Cubic Lu3LaB from first principles

Lu3LaB was derived from Sc3InN (Pm-3m) by replacing In by La, then replacing N by B, then replacing Sc by Lu.

Method
We optimised the atoms and lattice with plane-wave LDA in VASP, keeping the symmetry. For comparison we relaxed it with the machine-learned potential MACE-MPA-0.

Computing times, on virtual CPUs of a shared server
Method | k-points | One run
LDA (VASP) | 8×8×8 | 92 s on 1 CPU
r2SCAN (VASP) | 8×8×8 | 9.7 min on 1 CPU
MACE-MPA-0 | n/a | under 1 s on 1 CPU
One run is the wall time to compute the 5-atom cell from scratch, at fixed geometry with those k-points, plus any analysis of its bands, orbitals and charges, which differs between methods.

The density of states is a broadened average over interpolated bands, and can be 20% or more from the value at the Fermi level itself.

Structure
Cubic, Pm-3m (No. 221), with a = 4.939 Å
B 1b (1/2, 1/2, 1/2)
Lu 3c (0, 1/2, 1/2)
La 1a (0, 0, 0)

Properties
Property | LDA | MACE-MPA-0
Formation energy (eV/atom) | 0.036 | 0.004
Volume per atom (Å³) | 24.09 | 26.69
Bulk modulus (GPa) | n/a | 41
Density of states at E_F (states/eV per atom) | 1.17 | n/a
Highest phonon at Γ (cm⁻¹) | 407 | 311

It has no band gap in LDA, and the states at the Fermi level are mainly Lu d and La d.

Stability
At 0 K, LDA finds no imaginary vibration at the zone centre, though MACE-MPA-0 finds it unstable, with imaginary vibration at the zone centre (down to 42i cm⁻¹). In LDA it is unstable against its elements.